Relaxed structures: Cu2HgGeS4

In Cu2HgGeS4, one Hg atom in 4 was replaced by Co, Se or Sn. All runs used one cell of 32 atoms, in which the atoms and the lattice relaxed.

Cu2HgGeS4 (I-42m), relaxed in CAM-B3LYP:
{"group": "I-42m", "cell": {"a": 5.535, "c": 10.707}, "sites": [["Cu", "4d", 0, 0.5, 0.25], ["Ge", "2b", 0, 0, 0.5], ["Hg", "2a", 0, 0, 0], ["S", "8i", 0.2241, 0.2241, 0.6295]]}

Co substituting for Hg in Cu2HgGeS4 (I-42m), 1 in 4, spin-polarized, relaxed in r2SCAN:
{"group": "I-4m2", "cell": {"a": 7.686, "c": 21.069}, "sites": [["Co", "2a", 0, 0, 0], ["Cu", "16j", 0.2428, 0.2472, 0.1229], ["Ge", "4e", 0, 0, 0.2527], ["Ge", "4f", 0, 0.5, 0.501], ["Hg", "2b", 0, 0, 0.5], ["Hg", "2c", 0, 0.5, 0.25], ["Hg", "2d", 0, 0.5, 0.75], ["S", "8i", 0, 0.2234, 0.8161], ["S", "8i", 0, 0.2292, 0.32], ["S", "8i", 0, 0.2556, 0.0607], ["S", "8i", 0, 0.2744, 0.5684]]}

Co substituting for Hg in Cu2HgGeS4 (I-42m), 1 in 4, spin-polarized, relaxed in PBEsol:
{"group": "I-4m2", "cell": {"a": 7.611, "c": 20.939}, "sites": [["Co", "2a", 0, 0, 0], ["Cu", "16j", 0.2419, 0.2465, 0.1224], ["Ge", "4e", 0, 0, 0.2534], ["Ge", "4f", 0, 0.5, 0], ["Hg", "2b", 0, 0, 0.5], ["Hg", "2c", 0, 0.5, 0.25], ["Hg", "2d", 0, 0.5, 0.75], ["S", "8i", 0, 0.2252, 0.8167], ["S", "8i", 0, 0.2327, 0.3216], ["S", "8i", 0, 0.2468, 0.0605], ["S", "8i", 0, 0.2728, 0.569]]}

Co substituting for Hg in Cu2HgGeS4 (I-42m), 1 in 4, spin-polarized, relaxed in r2SCAN+rVV10:
{"group": "I-4m2", "cell": {"a": 7.655, "c": 20.959}, "sites": [["Co", "2a", 0, 0, 0], ["Cu", "16j", 0.2426, 0.2471, 0.1229], ["Ge", "4e", 0, 0, 0.2528], ["Ge", "4f", 0, 0.5, 0.5009], ["Hg", "2b", 0, 0, 0.5], ["Hg", "2c", 0, 0.5, 0.25], ["Hg", "2d", 0, 0.5, 0.75], ["S", "8i", 0, 0.2236, 0.8162], ["S", "8i", 0, 0.2296, 0.3202], ["S", "8i", 0, 0.2551, 0.0608], ["S", "8i", 0, 0.2742, 0.5686]]}

Co substituting for Hg in Cu2HgGeS4 (I-42m), 1 in 4, spin-polarized, relaxed in HSE06:
{"group": "I-4m2", "cell": {"a": 7.719, "c": 21.282}, "sites": [["Co", "2a", 0, 0, 0], ["Cu", "16j", 0.2439, 0.2477, 0.1234], ["Ge", "4e", 0, 0, 0.252], ["Ge", "4f", 0, 0.5, 0.5013], ["Hg", "2b", 0, 0, 0.5], ["Hg", "2c", 0, 0.5, 0.25], ["Hg", "2d", 0, 0.5, 0.75], ["S", "8i", 0, 0.2234, 0.8148], ["S", "8i", 0, 0.2276, 0.3176], ["S", "8i", 0, 0.261, 0.0601], ["S", "8i", 0, 0.2743, 0.5668]]}

Co substituting for Hg in Cu2HgGeS4 (I-42m), 1 in 4, spin-polarized, relaxed in CAM-B3LYP:
{"group": "I-4m2", "cell": {"a": 7.747, "c": 21.466}, "sites": [["Co", "2a", 0, 0, 0], ["Cu", "16j", 0.2442, 0.2479, 0.1235], ["Ge", "4e", 0, 0, 0.2519], ["Ge", "4f", 0, 0.5, 0.5013], ["Hg", "2b", 0, 0, 0.5], ["Hg", "2c", 0, 0.5, 0.25], ["Hg", "2d", 0, 0.5, 0.75], ["S", "8i", 0, 0.2229, 0.8139], ["S", "8i", 0, 0.2268, 0.3165], ["S", "8i", 0, 0.2622, 0.0595], ["S", "8i", 0, 0.2749, 0.5657]]}

Se substituting for Hg in Cu2HgGeS4 (I-42m), 1 in 4, relaxed in r2SCAN:
32
Lattice="5.6195 -5.5224 -0.0417 -5.6085 -5.5124 -0.0647 -0.0262 5.4201 -10.2976" pbc="T T T"
Ge 2.719 -2.905 -10.336
Ge -2.803 -2.798 -10.305
S 3.985 -1.473 -9.035
S -1.522 -1.582 -8.918
S 1.485 1.49 -8.894
S 1.625 -4.005 -8.838
Cu 0.008 -2.837 -7.767
Cu -0.084 2.805 -7.774
Cu -2.783 -0.078 -7.747
Cu 2.772 -0.023 -7.701
S -1.272 -4.334 -6.587
S -4.364 -1.292 -6.593
S -1.27 1.229 -6.569
S 1.241 -1.284 -6.548
Ge 0.006 -5.589 -5.215
Hg -2.785 -2.781 -5.187
Hg 2.828 -2.788 -5.176
Ge 0.023 0.012 -5.163
S -1.257 -6.811 -3.794
S -4.343 -4.292 -3.779
S 1.22 -4.3 -3.834
S -1.258 -1.245 -3.791
Cu 2.723 -5.598 -2.72
Cu -0.072 -8.405 -2.583
Cu -2.757 -5.49 -2.604
Cu 0.012 -2.748 -2.594
S 1.489 -7.086 -1.451
S 1.728 -1.654 -1.506
S 3.952 -4.114 -1.364
S -1.536 -3.967 -1.404
Se 5.187 -5.772 -0.322
Hg 0.046 -5.486 -0.056

Se substituting for Hg in Cu2HgGeS4 (I-42m), 1 in 4, relaxed in r2SCAN+rVV10:
32
Lattice="5.5994 -5.5023 -0.0389 -5.5861 -5.4898 -0.0637 -0.0292 5.402 -10.2321" pbc="T T T"
Ge 2.707 -2.894 -10.267
Ge -2.79 -2.782 -10.232
S 3.971 -1.469 -8.97
S -1.511 -1.57 -8.856
S 1.607 -4.003 -8.785
S 1.477 1.487 -8.826
Cu 0.006 -2.83 -7.716
Cu -2.774 -0.079 -7.694
Cu 2.759 -0.03 -7.653
Cu -0.093 2.798 -7.729
S -4.349 -1.289 -6.552
S -1.273 -4.318 -6.547
S 1.235 -1.285 -6.509
S -1.27 1.226 -6.532
Ge 0.006 -5.566 -5.179
Hg -2.772 -2.766 -5.153
Hg 2.824 -2.774 -5.137
Ge 0.024 0.015 -5.131
S -1.252 -6.782 -3.758
S -4.325 -4.268 -3.75
S 1.215 -4.276 -3.806
S -1.256 -1.236 -3.763
Cu 2.712 -5.568 -2.702
Cu -0.072 -8.371 -2.558
Cu -2.749 -5.461 -2.585
Cu 0.01 -2.732 -2.579
S 1.719 -1.644 -1.496
S 1.487 -7.057 -1.444
S 3.936 -4.095 -1.358
S -1.525 -3.951 -1.396
Se 5.177 -5.757 -0.324
Hg 0.056 -5.461 -0.056

Se substituting for Hg in Cu2HgGeS4 (I-42m), 1 in 4, relaxed in HSE06:
32
Lattice="5.6402 -5.5295 -0.0474 -5.6312 -5.5216 -0.0655 -0.0207 5.4231 -10.4141" pbc="T T T"
Ge 2.733 -2.902 -10.474
Ge -2.825 -2.82 -10.423
S 3.985 -1.446 -9.209
S -1.534 -1.612 -9.059
S 1.674 -3.988 -8.956
S 1.475 1.483 -9.034
Cu 0.02 -2.846 -7.864
Cu -2.771 -0.083 -7.836
Cu 2.768 0.009 -7.766
Cu -0.059 2.808 -7.848
S -1.268 -4.339 -6.63
S -4.373 -1.289 -6.634
S 1.244 -1.278 -6.589
S -1.265 1.232 -6.599
Ge 0.009 -5.603 -5.281
Hg -2.798 -2.793 -5.247
Hg 2.823 -2.801 -5.236
Ge 0.018 0.004 -5.219
S -1.258 -6.83 -3.89
S -4.364 -4.309 -3.862
S 1.222 -4.317 -3.91
S -1.261 -1.257 -3.865
Cu 2.722 -5.631 -2.764
Cu -0.066 -8.428 -2.632
Cu -2.749 -5.489 -2.646
Cu 0.02 -2.744 -2.606
S 1.784 -1.685 -1.531
S 1.476 -7.099 -1.442
S -1.544 -3.961 -1.391
S 3.959 -4.162 -1.321
Se 5.202 -5.741 -0.302
Hg 0.019 -5.503 -0.055

Se substituting for Hg in Cu2HgGeS4 (I-42m), 1 in 4, relaxed in CAM-B3LYP:
32
Lattice="5.6724 -5.553 -0.0517 -5.6611 -5.5429 -0.0639 -0.0162 5.4436 -10.5183" pbc="T T T"
Ge 2.764 -2.904 -10.596
Ge -2.855 -2.838 -10.547
S 3.986 -1.436 -9.328
S -1.55 -1.642 -9.187
S 1.483 1.483 -9.158
S 1.735 -3.973 -9.054
Cu 0.023 -2.87 -7.967
Cu -2.775 -0.091 -7.936
Cu 0.002 2.776 -7.872
Cu 2.76 0.025 -7.826
S -1.267 -4.36 -6.685
S -4.387 -1.284 -6.678
S 1.242 -1.279 -6.632
S -1.264 1.226 -6.633
Ge 0.011 -5.625 -5.343
Hg -2.808 -2.812 -5.299
Hg 2.833 -2.815 -5.297
Ge 0.014 -0.007 -5.263
S -1.256 -6.856 -3.967
S 1.231 -4.348 -3.977
S -4.388 -4.338 -3.924
S -1.263 -1.269 -3.917
Cu 2.729 -5.672 -2.806
Cu -0.034 -8.446 -2.694
Cu -2.759 -5.517 -2.667
Cu 0.03 -2.757 -2.624
S 1.805 -1.701 -1.543
S 1.483 -7.13 -1.442
S -1.556 -3.971 -1.392
S 3.972 -4.192 -1.31
Se 5.217 -5.674 -0.211
Hg 0 -5.533 -0.057

Sn substituting for Hg in Cu2HgGeS4 (I-42m), 1 in 4, relaxed in r2SCAN:
{"group": "I-4m2", "cell": {"a": 7.91, "c": 20.683}, "sites": [["Cu", "16j", 0.2455, 0.2506, 0.6255], ["Ge", "4e", 0, 0, 0.249], ["Ge", "4f", 0, 0.5, 0.0026], ["Hg", "2b", 0, 0, 0.5], ["Hg", "2c", 0, 0.5, 0.25], ["Hg", "2d", 0, 0.5, 0.75], ["S", "8i", 0, 0.2226, 0.3166], ["S", "8i", 0, 0.2259, 0.8181], ["S", "8i", 0, 0.2766, 0.5663], ["S", "8i", 0, 0.2872, 0.0735], ["Sn", "2a", 0, 0, 0]]}

Sn substituting for Hg in Cu2HgGeS4 (I-42m), 1 in 4, relaxed in PBEsol:
{"group": "I-4m2", "cell": {"a": 7.829, "c": 20.653}, "sites": [["Cu", "16j", 0.2457, 0.2505, 0.6256], ["Ge", "4e", 0, 0, 0.2491], ["Ge", "4f", 0, 0.5, 0.002], ["Hg", "2b", 0, 0, 0.5], ["Hg", "2c", 0, 0.5, 0.25], ["Hg", "2d", 0, 0.5, 0.75], ["S", "8i", 0, 0.2253, 0.3175], ["S", "8i", 0, 0.2284, 0.8188], ["S", "8i", 0, 0.2737, 0.5674], ["S", "8i", 0, 0.2858, 0.0743], ["Sn", "2a", 0, 0, 0]]}

Sn substituting for Hg in Cu2HgGeS4 (I-42m), 1 in 4, relaxed in r2SCAN+rVV10:
{"group": "I-4m2", "cell": {"a": 7.884, "c": 20.534}, "sites": [["Cu", "16j", 0.2453, 0.2505, 0.6255], ["Ge", "4e", 0, 0, 0.249], ["Ge", "4f", 0, 0.5, 0.0026], ["Hg", "2b", 0, 0, 0.5], ["Hg", "2c", 0, 0.5, 0.25], ["Hg", "2d", 0, 0.5, 0.75], ["S", "8i", 0, 0.2229, 0.3168], ["S", "8i", 0, 0.2262, 0.8183], ["S", "8i", 0, 0.2763, 0.5665], ["S", "8i", 0, 0.287, 0.0739], ["Sn", "2a", 0, 0, 0]]}

Sn substituting for Hg in Cu2HgGeS4 (I-42m), 1 in 4, relaxed in HSE06:
{"group": "I-4m2", "cell": {"a": 7.932, "c": 20.879}, "sites": [["Cu", "16j", 0.2438, 0.2506, 0.6254], ["Ge", "4e", 0, 0, 0.2488], ["Ge", "4f", 0, 0.5, 0.0046], ["Hg", "2b", 0, 0, 0.5], ["Hg", "2c", 0, 0.5, 0.25], ["Hg", "2d", 0, 0.5, 0.75], ["S", "8i", 0, 0.222, 0.3147], ["S", "8i", 0, 0.226, 0.8165], ["S", "8i", 0, 0.2782, 0.5637], ["S", "8i", 0, 0.2878, 0.0733], ["Sn", "2a", 0, 0, 0]]}

Sn substituting for Hg in Cu2HgGeS4 (I-42m), 1 in 4, relaxed in CAM-B3LYP:
{"group": "I-4m2", "cell": {"a": 7.955, "c": 21.11}, "sites": [["Cu", "16j", 0.2442, 0.2505, 0.6254], ["Ge", "4e", 0, 0, 0.2487], ["Ge", "4f", 0, 0.5, 0.0045], ["Hg", "2b", 0, 0, 0.5], ["Hg", "2c", 0, 0.5, 0.25], ["Hg", "2d", 0, 0.5, 0.75], ["S", "8i", 0, 0.2214, 0.3136], ["S", "8i", 0, 0.2254, 0.8154], ["S", "8i", 0, 0.2788, 0.5626], ["S", "8i", 0, 0.2886, 0.072], ["Sn", "2a", 0, 0, 0]]}
